Relaxed structures: Te

Films of Te with (0001) faces were cut to different thicknesses. Each has the bulk's composition, and bare surfaces. The in-plane lattice was held at the bulk's, and all atoms relaxed.

The (0001) surface of Te (P3121), 5.9 Å film, relaxed in PBE (Quantum ESPRESSO) (doubtful):
3
Lattice="4.4728 0 0 -2.2364 3.8736 0 0 0 16.9658" pbc="T T F"
Te 1.491 0 6.786
Te -0.745 1.291 8.483
Te 1.491 2.582 10.18

The (0001) surface of Te (P3121), 7.9 Å film, relaxed in PBE (Quantum ESPRESSO) (doubtful):
4
Lattice="4.4728 0 0 -2.2364 3.8736 0 0 0 18.9487" pbc="T T F"
Te 1.342 0.545 6.879
Te -0.74 1.332 8.553
Te 1.497 2.542 10.395
Te -0.894 3.328 12.07
